Relaxed structures: LaTe

Films of LaTe with (001) faces were cut to different thicknesses. Each has the bulk's composition, and bare surfaces. The in-plane lattice was held at the bulk's, and all atoms relaxed.

The (001) surface of LaTe (Fm-3m), 9.7 Å film, relaxed in PBE (VASP):
6
Lattice="4.5848 0 0 0 4.5848 0 0 0 19.4842" pbc="T T F"
Te 0 0 6.315
La 2.292 2.292 6.696
La 0 0 9.742
Te 2.292 2.292 9.742
La 2.292 2.292 12.788
Te 0 0 13.169

The (001) surface of LaTe (Fm-3m), 13.0 Å film, relaxed in PBE (VASP):
8
Lattice="4.5848 0 0 0 4.5848 0 0 0 22.7264" pbc="T T F"
Te 0 0 6.239
La 2.292 2.292 6.732
La 0 0 9.556
Te 2.292 2.292 9.881
Te 0 0 12.845
La 2.292 2.292 13.171
La 0 0 15.995
Te 2.292 2.292 16.487

The (001) surface of LaTe (Fm-3m), 16.2 Å film, relaxed in PBE (VASP):
10
Lattice="4.5848 0 0 0 4.5848 0 0 0 25.9685" pbc="T T F"
Te 0 0 6.252
La 2.292 2.292 6.711
La 0 0 9.604
Te 2.292 2.292 9.812
Te 0 0 12.984
La 2.292 2.292 12.984
Te 2.292 2.292 16.156
La 0 0 16.365
La 2.292 2.292 19.257
Te 0 0 19.717

The (001) surface of LaTe (Fm-3m), 19.5 Å film, relaxed in PBE (VASP):
12
Lattice="4.5848 0 0 0 4.5848 0 0 0 29.2106" pbc="T T F"
Te 0 0 6.261
La 2.292 2.292 6.73
La 0 0 9.618
Te 2.292 2.292 9.831
Te 0 0 12.934
La 2.292 2.292 13.014
La 0 0 16.196
Te 2.292 2.292 16.276
Te 0 0 19.379
La 2.292 2.292 19.593
La 0 0 22.48
Te 2.292 2.292 22.949
